Relaxed structures: MgV2O6

In MgV2O6, every V atom was replaced by As, Nb or Ta. Each began in the structure of MgV2O6, and the atoms and the lattice relaxed within its symmetry.

MgV2O6 (C2/m), relaxed in PBEsol+U (VASP):
{"group": "C2/m", "cell": {"a": 9.796, "b": 3.517, "c": 6.97, "beta": 99.43}, "sites": [["Mg", "2a", 0, 0, 0], ["O", "4i", 0.1028, 0, 0.7715], ["O", "4i", 0.1184, 0.5, 0.1202], ["O", "4i", 0.2276, 0, 0.3919], ["V", "4i", 0.2495, 0.5, 0.3117]]}

MgV2O6 (C2/m), relaxed in HSE12s+SOC (our DFT code):
{"group": "C2/m", "cell": {"a": 9.865, "b": 3.489, "c": 6.879, "beta": 98.87}, "sites": [["Mg", "2a", 0, 0, 0], ["O", "4i", 0.1132, 0.5, 0.1327], ["O", "4i", 0.116, 0, 0.7827], ["O", "4i", 0.2301, 0, 0.3933], ["V", "4i", 0.2456, 0.5, 0.3112]]}

MgAs2O6 (C2/m), relaxed in r2SCAN (our DFT code):
{"group": "C2/m", "cell": {"a": 9.724, "b": 3.698, "c": 6.292, "beta": 101.51}, "sites": [["As", "4i", 0.2334, 0, 0.6822], ["Mg", "2a", 0, 0, 0], ["O", "4i", 0.075, 0, 0.7302], ["O", "4i", 0.126, 0.5, 0.1188], ["O", "4i", 0.2476, 0.5, 0.6014]]}

MgAs2O6 (C2/m), relaxed in PBEsol+U (VASP):
{"group": "C2/m", "cell": {"a": 9.744, "b": 3.704, "c": 6.337, "beta": 101.67}, "sites": [["As", "4i", 0.2328, 0, 0.6837], ["Mg", "2a", 0, 0, 0], ["O", "4i", 0.0719, 0, 0.7291], ["O", "4i", 0.1252, 0.5, 0.1142], ["O", "4i", 0.2486, 0.5, 0.6024]]}

MgAs2O6 (C2/m), relaxed in HSE06 (our DFT code):
{"group": "C2/m", "cell": {"a": 9.892, "b": 3.703, "c": 6.285, "beta": 100.89}, "sites": [["As", "4i", 0.2376, 0, 0.6824], ["Mg", "2a", 0, 0, 0], ["O", "4i", 0.0842, 0, 0.7387], ["O", "4i", 0.1221, 0.5, 0.1273], ["O", "4i", 0.2496, 0.5, 0.6013]]}

MgAs2O6 (C2/m), relaxed in HSE12s+SOC (our DFT code):
{"group": "C2/m", "cell": {"a": 9.839, "b": 3.671, "c": 6.25, "beta": 100.89}, "sites": [["As", "4i", 0.2375, 0, 0.6819], ["Mg", "2a", 0, 0, 0], ["O", "4i", 0.0844, 0, 0.7388], ["O", "4i", 0.1225, 0.5, 0.128], ["O", "4i", 0.2489, 0.5, 0.6009]]}

MgNb2O6 (C2/m), unstable to distortion according to a learned potential, relaxed in PBEsol+U (VASP) (doubtful: the cells may differ in a second way, such as a distortion that only some of them made, so their differences needn't come from the stated change):
{"group": "C2/m", "cell": {"a": 9.826, "b": 3.736, "c": 6.668, "beta": 115.46}, "sites": [["Mg", "2a", 0, 0, 0], ["Nb", "4i", 0.1814, 0, 0.6441], ["O", "4i", 0.0157, 0, 0.7076], ["O", "4i", 0.1513, 0.5, 0.0958], ["O", "4i", 0.1964, 0.5, 0.5674]]}

MgNb2O6 (C2/m), unstable to distortion according to a learned potential, relaxed in HSE12s+SOC (our DFT code) (doubtful: the cells may differ in a second way, such as a distortion that only some of them made, so their differences needn't come from the stated change):
{"group": "C2/m", "cell": {"a": 9.783, "b": 3.735, "c": 6.63, "beta": 115.25}, "sites": [["Mg", "2a", 0, 0, 0], ["Nb", "4i", 0.1821, 0, 0.6443], ["O", "4i", 0.0171, 0, 0.7075], ["O", "4i", 0.1531, 0.5, 0.0988], ["O", "4i", 0.1979, 0.5, 0.5694]]}

MgTa2O6 (C2/m), unstable to distortion according to a learned potential, relaxed in PBEsol+U (VASP) (doubtful: the cells may differ in a second way, such as a distortion that only some of them made, so their differences needn't come from the stated change):
{"group": "C2/m", "cell": {"a": 9.843, "b": 3.758, "c": 6.667, "beta": 115.75}, "sites": [["Mg", "2a", 0, 0, 0], ["O", "4i", 0.0134, 0, 0.7051], ["O", "4i", 0.1516, 0.5, 0.0947], ["O", "4i", 0.1978, 0.5, 0.5679], ["Ta", "4i", 0.1804, 0, 0.6403]]}

MgTa2O6 (C2/m), unstable to distortion according to a learned potential, relaxed in HSE12s+SOC (our DFT code) (doubtful: the cells may differ in a second way, such as a distortion that only some of them made, so their differences needn't come from the stated change):
{"group": "C2/m", "cell": {"a": 9.804, "b": 3.75, "c": 6.626, "beta": 115.54}, "sites": [["Mg", "2a", 0, 0, 0], ["O", "4i", 0.0138, 0, 0.7039], ["O", "4i", 0.1533, 0.5, 0.0976], ["O", "4i", 0.1989, 0.5, 0.5689], ["Ta", "4i", 0.1807, 0, 0.6404]]}

MgAs2O6 (C2/m), held on the lattice of MgV2O6, relaxed in r2SCAN (our DFT code):
{"group": "C2/m", "cell": {"a": 9.76, "b": 3.441, "c": 7.02, "beta": 97.92}, "sites": [["As", "4i", 0.25, 0, 0.6924], ["Mg", "2a", 0, 0, 0], ["O", "4i", 0.0951, 0, 0.7539], ["O", "4i", 0.1179, 0.5, 0.1277], ["O", "4i", 0.2205, 0, 0.4006]]}

MgAs2O6 (C2/m), held on the lattice of MgV2O6, relaxed in PBEsol (our DFT code):
{"group": "C2/m", "cell": {"a": 9.893, "b": 3.463, "c": 6.994, "beta": 98.12}, "sites": [["As", "4i", 0.2491, 0.5, 0.307], ["Mg", "2a", 0, 0, 0], ["O", "4i", 0.0979, 0, 0.7568], ["O", "4i", 0.1152, 0.5, 0.1284], ["O", "4i", 0.2189, 0, 0.4009]]}

MgAs2O6 (C2/m), held on the lattice of MgV2O6, relaxed in PBEsol+U (VASP):
{"group": "C2/m", "cell": {"a": 9.817, "b": 3.512, "c": 6.977, "beta": 99.17}, "sites": [["As", "4i", 0.2469, 0, 0.6895], ["Mg", "2a", 0, 0, 0], ["O", "4i", 0.0916, 0, 0.7522], ["O", "4i", 0.1162, 0.5, 0.1278], ["O", "4i", 0.2256, 0, 0.4009]]}

MgAs2O6 (C2/m), held on the lattice of MgV2O6, relaxed in HSE06 (our DFT code):
{"group": "C2/m", "cell": {"a": 9.959, "b": 3.494, "c": 6.935, "beta": 98.35}, "sites": [["As", "4i", 0.2497, 0.5, 0.313], ["Mg", "2a", 0, 0, 0], ["O", "4i", 0.1028, 0, 0.7611], ["O", "4i", 0.113, 0.5, 0.1428], ["O", "4i", 0.2304, 0, 0.4034]]}

MgAs2O6 (C2/m), held on the lattice of MgV2O6, relaxed in HSE12s+SOC (our DFT code):
{"group": "C2/m", "cell": {"a": 9.894, "b": 3.489, "c": 6.878, "beta": 98.7}, "sites": [["As", "4i", 0.2488, 0, 0.6846], ["Mg", "2a", 0, 0, 0], ["O", "4i", 0.102, 0, 0.7604], ["O", "4i", 0.1133, 0.5, 0.146], ["O", "4i", 0.2354, 0, 0.4042]]}
